Crystal record: AuPd3Sn4 (C2/m)

This crystal was modelled from AuCu3Sn4 (C2/m; itself made from SnCu by substitution) by replacing Cu by Pd.

How was it computed?
We optimised the atoms and lattice with plane-wave PBE, keeping the symmetry. For comparison we relaxed it with the machine-learned potential MACE-MPA-0.

Computing times, on virtual CPUs of a shared Intel Xeon (Granite Rapids) server
Method | k-points | One run
PBE | 10×10×10 | 2.6 min on 4 CPUs
r2SCAN | 10×10×10 | 2 min on 4 CPUs
MACE-MPA-0 | n/a | under 1 s on 1 CPU
One run is the wall time to compute the 8-atom cell from scratch, at fixed geometry with those k-points, plus any analysis of its bands, orbitals and charges, which differs between methods.

The density of states is a broadened average over interpolated bands, and can be 20% or more from the value at the Fermi level itself.

Where are the atoms?
data_AuPd3Sn4
_symmetry_space_group_name_H-M 'C2/m'
_symmetry_Int_Tables_number 12
_cell_length_a 13.495
_cell_length_b 4.153
_cell_length_c 7.183
_cell_angle_alpha 90
_cell_angle_beta 121.94
_cell_angle_gamma 90
loop_
_atom_site_label
_atom_site_fract_x
_atom_site_fract_y
_atom_site_fract_z
Pd1 0 0 0
Pd2 0.253 0 0.261
Sn1 0.6256 0 0.2812
Sn2 0.1318 0 0.8088
Au1 0 0.5 0.5

What is known of its stability?
At 0 K, MACE-MPA-0 finds no imaginary vibration in a supercell of 32 atoms.

What does the calculation predict?
Property | PBE | MACE-MPA-0
Formation energy (eV/atom) | −0.422 | −0.435
Volume per atom (Å³) | 21.35 | 21.51
Bulk modulus (GPa) | n/a | 86
Density of states at E_F (states/eV per atom) | 0.46 | n/a

It has no band gap in PBE, and the states at the Fermi level are mainly Sn p and Pd d.